Relaxed structures: K2PbSnO3

Biaxial strain was applied to K2PbSnO3 in the (001) plane. Positive strain is tensile. Indices refer to the conventional cell of the ordered crystal (C2). On the cubic axes of the simpler crystal in which Sn and Pb aren't told apart, (001) is of the type {110}. The atoms and the rest of the lattice relaxed, so that the only stress is the imposed one.

K2PbSnO3 (C2), -1% biaxial strain in the (001) plane, relaxed in PBEsol (VASP):
{"group": "C2", "cell": {"a": 11.626, "b": 8.27, "c": 8.331, "beta": 133.95}, "sites": [["K", "4c", 0.0161, 0.519, 0.7409], ["K", "4c", 0.0199, 0.9846, 0.7817], ["O", "2a", 0, 0.7158, 0], ["O", "2b", 0, 0.7809, 0.5], ["O", "4c", 0.2181, 0.2525, 0.9643], ["O", "4c", 0.2474, 0.9922, 0.2824], ["Pb", "4c", 0.2407, 0.257, 0.2496], ["Sn", "4c", 0.2458, 0.7464, 0.2451]]}

K2PbSnO3 (C2), +1% biaxial strain in the (001) plane, relaxed in PBEsol (VASP):
{"group": "C2", "cell": {"a": 11.86, "b": 8.438, "c": 8.37, "beta": 134.88}, "sites": [["K", "4c", 0.0179, 0.4808, 0.2916], ["K", "4c", 0.0181, 0.0153, 0.2579], ["O", "2a", 0, 0.2808, 0], ["O", "2b", 0, 0.2216, 0.5], ["O", "4c", 0.219, 0.7507, 0.4777], ["O", "4c", 0.2463, 0.0064, 0.2151], ["Pb", "4c", 0.2421, 0.7468, 0.2387], ["Sn", "4c", 0.2451, 0.2489, 0.2429]]}

K2PbSnO3 (C2), +2% biaxial strain in the (001) plane, relaxed in PBEsol (VASP):
{"group": "C2", "cell": {"a": 11.795, "b": 8.521, "c": 8.387, "beta": 134.43}, "sites": [["K", "4c", 0.0171, 0.0153, 0.2576], ["K", "4c", 0.0191, 0.4806, 0.2922], ["O", "2a", 0, 0.2787, 0], ["O", "2b", 0, 0.2227, 0.5], ["O", "4c", 0.2196, 0.7525, 0.4808], ["O", "4c", 0.2462, 0.0057, 0.2171], ["Pb", "4c", 0.2428, 0.7486, 0.2422], ["Sn", "4c", 0.2447, 0.2466, 0.2411]]}

K2PbSnO3 (C2), +2% biaxial strain in the (001) plane, other dimensions held, relaxed in PBEsol (VASP):
{"group": "C2", "cell": {"a": 11.927, "b": 8.521, "c": 8.433, "beta": 134.75}, "sites": [["K", "4c", 0.0176, 0.0151, 0.2579], ["K", "4c", 0.0179, 0.481, 0.2914], ["O", "2a", 0, 0.2779, 0], ["O", "2b", 0, 0.2233, 0.5], ["O", "4c", 0.221, 0.7514, 0.4807], ["O", "4c", 0.2465, 0.0062, 0.2178], ["Pb", "4c", 0.2438, 0.7489, 0.2431], ["Sn", "4c", 0.2435, 0.2468, 0.2422]]}
